Relaxed structures: LiMnIrO6

The Mn and Ir atoms of LiMnIrO6 were arranged in different patterns on the sites that they share. All patterns used one cell of 18 atoms with 4 of these sites, and the atoms and the lattice relaxed.

LiMnIrO6 (P312), spin-polarized, relaxed in r2SCAN (VASP) (doubtful):
{"group": "P312", "cell": {"a": 4.984, "c": 4.423}, "sites": [["Ir", "1b", 0, 0, 0.5], ["Li", "1c", "1/3", "2/3", 0], ["Mn", "1f", "2/3", "1/3", 0.5], ["O", "6l", 0.3384, 0.0323, 0.7316]]}

LiMnIrO6 (P312), spin-polarized, relaxed in PBEsol (VASP) (doubtful):
{"group": "P312", "cell": {"a": 4.995, "c": 4.387}, "sites": [["Ir", "1d", "1/3", "2/3", 0.5], ["Li", "1a", 0, 0, 0], ["Mn", "1f", "2/3", "1/3", 0.5], ["O", "6l", 0.3726, 0.0082, 0.2682]]}

LiMnIrO6 (P-31c), spin-polarized, relaxed in PBEsol (VASP) (doubtful):
{"group": "P-31c", "cell": {"a": 4.995, "c": 8.78}, "sites": [["Ir", "2d", "1/3", "2/3", 0.75], ["Li", "2b", 0, 0, 0], ["Mn", "2c", "1/3", "2/3", 0.25], ["O", "12i", 0.0084, 0.3726, 0.3658]]}

LiMnIrO6 (P-31m), spin-polarized, unstable to distortion according to a learned potential, relaxed in PBEsol (VASP):
{"group": "P-31m", "cell": {"a": 4.975, "c": 8.761}, "sites": [["Ir", "2d", "1/3", "2/3", 0.5], ["Li", "2e", 0, 0, 0.2217], ["Mn", "2c", "1/3", "2/3", 0], ["O", "6k", 0, 0.36, 0.6232], ["O", "6k", 0, 0.3786, 0.113]]}
